Relaxed structures: Ta

Biaxial strain was applied to pure Ta in the (111) plane. Positive strain is tensile. The atoms and the rest of the lattice relaxed, so that the only stress is the imposed one.

Ta (Im-3m), relaxed in GAM (VASP):
{"group": "Im-3m", "cell": {"a": 3.323}, "sites": [["Ta", "2a", 0, 0, 0]]}

Ta (Im-3m), relaxed in LAK (VASP):
{"group": "Im-3m", "cell": {"a": 3.362}, "sites": [["Ta", "2a", 0, 0, 0]]}

Ta (Im-3m), relaxed in HSE06 (our DFT code):
{"group": "Im-3m", "cell": {"a": 3.306}, "sites": [["Ta", "2a", 0, 0, 0]]}

Ta (Im-3m), -0.5% biaxial strain in the (111) plane, relaxed in r2SCAN (our DFT code):
{"group": "R-3m", "cell": {"a": 4.65, "c": 2.877}, "sites": [["Ta", "3a", 0, 0, 0]]}

Ta (Im-3m), -0.5% biaxial strain in the (111) plane, relaxed in PBEsol (Quantum ESPRESSO):
{"group": "R-3m", "cell": {"a": 4.616, "c": 2.855}, "sites": [["Ta", "3a", 0, 0, 0]]}

Ta (Im-3m), -0.5% biaxial strain in the (111) plane, relaxed in GAM (VASP):
{"group": "R-3m", "cell": {"a": 4.677, "c": 2.887}, "sites": [["Ta", "3a", 0, 0, 0]]}

Ta (Im-3m), -0.5% biaxial strain in the (111) plane, relaxed in LDA (GPAW):
{"group": "R-3m", "cell": {"a": 4.576, "c": 2.831}, "sites": [["Ta", "3a", 0, 0, 0]]}

Ta (Im-3m), -0.5% biaxial strain in the (111) plane, relaxed in LAK (VASP):
{"group": "R-3m", "cell": {"a": 4.73, "c": 2.924}, "sites": [["Ta", "3a", 0, 0, 0]]}

Ta (Im-3m), -0.5% biaxial strain in the (111) plane, relaxed in HSE06 (our DFT code):
{"group": "R-3m", "cell": {"a": 4.652, "c": 2.879}, "sites": [["Ta", "3a", 0, 0, 0]]}

Ta (Im-3m), +0.5% biaxial strain in the (111) plane, relaxed in r2SCAN (our DFT code):
{"group": "R-3m", "cell": {"a": 4.697, "c": 2.846}, "sites": [["Ta", "3a", 0, 0, 0]]}

Ta (Im-3m), +0.5% biaxial strain in the (111) plane, relaxed in PBEsol (Quantum ESPRESSO):
{"group": "R-3m", "cell": {"a": 4.663, "c": 2.827}, "sites": [["Ta", "3a", 0, 0, 0]]}

Ta (Im-3m), +0.5% biaxial strain in the (111) plane, relaxed in GAM (VASP):
{"group": "R-3m", "cell": {"a": 4.724, "c": 2.869}, "sites": [["Ta", "3a", 0, 0, 0]]}

Ta (Im-3m), +0.5% biaxial strain in the (111) plane, relaxed in LDA (GPAW):
{"group": "R-3m", "cell": {"a": 4.622, "c": 2.801}, "sites": [["Ta", "3a", 0, 0, 0]]}

Ta (Im-3m), +0.5% biaxial strain in the (111) plane, relaxed in LAK (VASP):
{"group": "R-3m", "cell": {"a": 4.778, "c": 2.899}, "sites": [["Ta", "3a", 0, 0, 0]]}

Ta (Im-3m), +0.5% biaxial strain in the (111) plane, relaxed in HSE06 (our DFT code):
{"group": "R-3m", "cell": {"a": 4.698, "c": 2.846}, "sites": [["Ta", "3a", 0, 0, 0]]}

Ta (Im-3m), +1% biaxial strain in the (111) plane, relaxed in r2SCAN (our DFT code):
{"group": "R-3m", "cell": {"a": 4.72, "c": 2.83}, "sites": [["Ta", "3a", 0, 0, 0]]}

Ta (Im-3m), +1% biaxial strain in the (111) plane, relaxed in PBEsol (Quantum ESPRESSO):
{"group": "R-3m", "cell": {"a": 4.686, "c": 2.813}, "sites": [["Ta", "3a", 0, 0, 0]]}

Ta (Im-3m), +1% biaxial strain in the (111) plane, relaxed in GAM (VASP):
{"group": "R-3m", "cell": {"a": 4.747, "c": 2.86}, "sites": [["Ta", "3a", 0, 0, 0]]}

Ta (Im-3m), +1% biaxial strain in the (111) plane, relaxed in LDA (GPAW):
{"group": "R-3m", "cell": {"a": 4.645, "c": 2.786}, "sites": [["Ta", "3a", 0, 0, 0]]}

Ta (Im-3m), +1% biaxial strain in the (111) plane, relaxed in LAK (VASP):
{"group": "R-3m", "cell": {"a": 4.802, "c": 2.886}, "sites": [["Ta", "3a", 0, 0, 0]]}

Ta (Im-3m), +1% biaxial strain in the (111) plane, relaxed in HSE06 (our DFT code):
{"group": "R-3m", "cell": {"a": 4.722, "c": 2.833}, "sites": [["Ta", "3a", 0, 0, 0]]}

Ta (Im-3m), +1% biaxial strain in the (111) plane, other dimensions held, relaxed in r2SCAN (our DFT code):
{"group": "R-3m", "cell": {"a": 4.72, "c": 2.862}, "sites": [["Ta", "3a", 0, 0, 0]]}

Ta (Im-3m), +1% biaxial strain in the (111) plane, other dimensions held, relaxed in PBEsol (Quantum ESPRESSO):
{"group": "R-3m", "cell": {"a": 4.686, "c": 2.841}, "sites": [["Ta", "3a", 0, 0, 0]]}

Ta (Im-3m), +1% biaxial strain in the (111) plane, other dimensions held, relaxed in GAM (VASP):
{"group": "R-3m", "cell": {"a": 4.747, "c": 2.878}, "sites": [["Ta", "3a", 0, 0, 0]]}

Ta (Im-3m), +1% biaxial strain in the (111) plane, other dimensions held, relaxed in LDA (GPAW):
{"group": "R-3m", "cell": {"a": 4.645, "c": 2.816}, "sites": [["Ta", "3a", 0, 0, 0]]}

Ta (Im-3m), +1% biaxial strain in the (111) plane, other dimensions held, relaxed in LAK (VASP):
{"group": "R-3m", "cell": {"a": 4.802, "c": 2.911}, "sites": [["Ta", "3a", 0, 0, 0]]}

Ta (Im-3m), +1% biaxial strain in the (111) plane, other dimensions held, relaxed in HSE06 (our DFT code):
{"group": "R-3m", "cell": {"a": 4.722, "c": 2.863}, "sites": [["Ta", "3a", 0, 0, 0]]}
